Zr3MoTi4Si8 (Pmm2)

Zr3MoTi4Si8 was built from Zr3NbTi4Si8 (Pmm2; itself made from TiSi by substitution) by replacing Nb by Mo.

We optimised the atoms and lattice with plane-wave PBE in VASP, keeping the symmetry. We then ran r2SCAN (VASP) on the result. For comparison we relaxed it with the machine-learned potential MACE-MPA-0.

Computing times, on virtual CPUs of a shared server
Method | k-points | One run
PBE (VASP) | 8×4×3 | 5.1 min on 2 CPUs
r2SCAN (VASP) | 8×4×3 | 3.1 min on 8 CPUs
MACE-MPA-0 | n/a | under 1 s on 1 CPU
One run is the wall time to compute the 16-atom cell from scratch, at fixed geometry with those k-points, plus any analysis of its bands, orbitals and charges, which differs between methods.

A machine-learned potential finds that this structure, once disturbed, distorts and gains at least 283 meV per atom. The density of states is a broadened average over interpolated bands, and can be 20% or more from the value at the Fermi level itself.

The crystal is orthorhombic (Pmm2). Its primitive cell in POSCAR format:
Zr3MoTi4Si8
1.0
-3.7134 0 0
0 -7.4324 0
0 0 9.3715
Si Ti Zr Mo
8 4 3 1
Direct
0 0.7359 0.2573
0 0.2641 0.2573
0.5 0.2655 0.0434
0.5 0.7345 0.0434
0 0.7466 0.7577
0 0.2534 0.7577
0.5 0.2643 0.5424
0.5 0.7357 0.5424
0 0.5 0.0346
0.5 0.5 0.2978
0.5 0.5 0.8012
0.5 0 0.7496
0.5 0 0.2597
0 0 0.9965
0 0 0.5097
0 0.5 0.5553

Property | Method and value
Formation energy (eV/atom) | PBE gives −0.455, MACE-MPA-0 gives −0.496
Volume per atom (Å³) | PBE gives 16.17, MACE-MPA-0 gives 15.91
Density of states within 0.4 eV of E_F (states/eV per atom) | PBE gives 0.60, r2SCAN gives 0.53

It has no band gap in PBE, and the states at the Fermi level are mainly Ti d and Zr d.

At 0 K, MACE-MPA-0 finds it unstable, with imaginary vibration at the zone centre (down to 68i cm⁻¹).